Relaxed structures: VPt3

Films of VPt3 with (111) faces were cut to different thicknesses. Each has the bulk's composition, and bare surfaces. The in-plane lattice was held at the bulk's, and all atoms relaxed.

The (111) surface of VPt3 (Pm-3m), 4.5 Å film, spin-polarized, relaxed in PBE (GPAW):
8
Lattice="5.5417 0 0 -2.7708 4.7992 0 0 0 15.2597" pbc="T T F"
Pt 0 1.631 6.436
Pt -1.359 3.984 6.436
Pt 1.359 3.984 6.436
V 2.771 1.6 6.815
V 0 3.199 8.445
Pt 1.412 0.815 8.824
Pt 4.13 0.815 8.824
Pt 2.771 3.169 8.824

The (111) surface of VPt3 (Pm-3m), 6.8 Å film, spin-polarized, relaxed in PBE (GPAW):
12
Lattice="5.5417 0 0 -2.7708 4.7992 0 0 0 17.5195" pbc="T T F"
Pt 0 1.644 6.521
Pt -1.347 3.977 6.521
Pt 1.347 3.977 6.521
V 2.771 1.6 6.569
Pt 1.385 0.8 8.76
Pt 4.156 0.8 8.76
V 0 3.199 8.76
Pt 2.771 3.199 8.76
V 0 0 10.95
Pt -1.347 2.422 10.999
Pt 1.347 2.422 10.999
Pt 0 4.755 10.999

The (111) surface of VPt3 (Pm-3m), 9.0 Å film, spin-polarized, relaxed in PBE (GPAW):
16
Lattice="5.5417 0 0 -2.7708 4.7992 0 0 0 19.7792" pbc="T T F"
Pt 0 1.631 6.485
Pt -1.358 3.984 6.485
Pt 1.358 3.984 6.485
V 2.771 1.6 6.618
V 0 3.199 8.551
Pt 1.38 0.797 8.77
Pt 4.162 0.797 8.77
Pt 2.771 3.206 8.77
Pt -1.38 2.403 11.009
Pt 1.38 2.403 11.009
Pt 0 4.793 11.009
V 0 0 11.228
V 2.771 1.6 13.162
Pt 0 1.568 13.294
Pt -1.413 4.015 13.294
Pt 1.413 4.015 13.294
